Computed properties of LaCoSn5 (P4/mmm)

This crystal was modelled from LaCoIn5 (P4/mmm) by replacing In by Sn.

Structure relaxed by PBEsol in our DFT code. Relaxed separately: the hybrid HSE06 (our DFT code), the machine-learned potential PET-OMat-S and r2SCAN (our DFT code).

Computing times, on virtual CPUs of a shared AMD EPYC server
Method | k-points | One run
PBEsol (our DFT code) | 8×8×5 | 32 s on 1 CPU
r2SCAN (our DFT code) | 8×8×5 | 30 s on 1 CPU
SCAN+rVV10 (VASP) | 8×8×5 | not given
HSE06 (our DFT code) | 7×7×4 | 42 s on 4 CPUs
PET-OMat-S | n/a | under 1 s on 1 CPU
One run is the wall time to compute the 7-atom cell from scratch, at fixed geometry with those k-points, plus any analysis of its bands, orbitals and charges, which differs between methods.

The properties listed below are for a state with no moment on Co. HSE06 tends to make a metal's bands too wide and its moments too large, so a GGA is often nearer to measurement. The density of states is a broadened average over interpolated bands, and can be 20% or more from the value at the Fermi level itself.

The crystal is tetragonal (P4/mmm). Its primitive cell in POSCAR format:
LaCoSn5
1.0
4.5942 0 0
0 4.5942 0
0 0 7.7019
Co Sn La
1 5 1
Direct
0 0 0.5
0.5 0.5 0
0 0.5 0.3114
0 0.5 0.6886
0.5 0 0.3114
0.5 0 0.6886
0 0 0

Formation energy (eV/atom): PBEsol gives −0.381, HSE06 gives −0.213, PET-OMat-S gives −0.323, r2SCAN gives −0.238
Volume per atom (Å³): PBEsol gives 23.22, HSE06 gives 23.71, PET-OMat-S gives 24.46, r2SCAN gives 23.99
Bulk modulus (GPa): PBEsol gives 75, HSE06 gives 73, PET-OMat-S gives 63, r2SCAN gives 71
Density of states at E_F (states/eV per atom): PBEsol gives 0.59, HSE06 gives 0.50, r2SCAN gives 0.55
Shear modulus (GPa): PBEsol gives 31, HSE06 gives 35, PET-OMat-S gives 25, r2SCAN gives 28
Debye temperature from elasticity (K): PBEsol gives 229, HSE06 gives 245, PET-OMat-S gives 208, r2SCAN gives 219

It has no band gap in PBEsol, and the states at the Fermi level are mainly Sn p and Co d. It has none in HSE06 either.

At 0 K, PBEsol finds no imaginary vibration at the zone centre, though r2SCAN finds it unstable, with imaginary vibration at the zone centre (down to 28i cm⁻¹).